Crystal record: Pb3WO5BrCl (Cmcm)

This crystal was built from Pb3WO5Cl2 (Cmcm) by replacing 50% of the Cl by Br in an ordered pattern.

Method
PBE: plane-wave DFT (VASP), gave the structure
HSE06: hybrid DFT (VASP), at the PBE geometry
PET-MAD-S 1.6: machine-learned potential, relaxed for itself
LAK: meta-GGA DFT (VASP), at the PBE geometry

Computing times, on virtual CPUs of a shared server
Method | k-points | One run
PBE (VASP) | 4×4×2 | 3.5 min on 6 CPUs
LAK (VASP) | 4×4×2 | 5.6 min on 6 CPUs
HSE06 (VASP) | 2×2×1 | 13 min on 2 CPUs
PET-MAD-S 1.6 | n/a | under 1 s on 1 CPU
One run is the wall time to compute the 22-atom cell from scratch, at fixed geometry with those k-points, plus any analysis of its bands, orbitals and charges, which differs between methods.

Spin-orbit coupling is left out of the properties listed below, though the crystal holds Pb and W. The formation energy's elemental references include the Br2 molecule. In PBE, the conduction edge lies off the points of symmetry and was only roughly located, which at times puts the electron mass 10% or more off.

Structure
data_Pb3WO5BrCl
_symmetry_space_group_name_H-M 'Cmcm'
_symmetry_Int_Tables_number 63
_cell_length_a 5.708
_cell_length_b 13.492
_cell_length_c 11.323
_cell_angle_alpha 90
_cell_angle_beta 90
_cell_angle_gamma 90
loop_
_atom_site_label
_atom_site_fract_x
_atom_site_fract_y
_atom_site_fract_z
O1 0 0.1079 0.75
O2 0.2685 0.2288 0.1318
Cl1 0 0.5249 0.25
Br1 0 0 0
W1 0 0.2366 0.75
Pb1 0 0.1004 0.25
Pb2 0 0.3442 0.0323

W has 1 Cl at 3.22 and 5 O at 1.74 to 1.94 Å.

Properties
Property | Method and value
Band gap (eV) | PBE gives 2.50, HSE06 gives 3.41, LAK gives 2.99
Formation energy (eV/atom) | PBE gives −1.593
Volume per atom (Å³) | PBE gives 19.82, PET-MAD-S 1.6 gives 19.18
Bulk modulus (GPa) | PET-MAD-S 1.6 gives 50
Harmonic-mean electron mass (m_e) | PBE gives 1.703, LAK gives 1.868
Harmonic-mean hole mass (m_e) | PBE gives 0.88, LAK gives 0.94

In PBE the gap is indirect; the valence edge is mainly Br p, Pb s and O p.

Stability
At 0 K, PET-MAD-S 1.6 finds no imaginary vibration at the zone centre.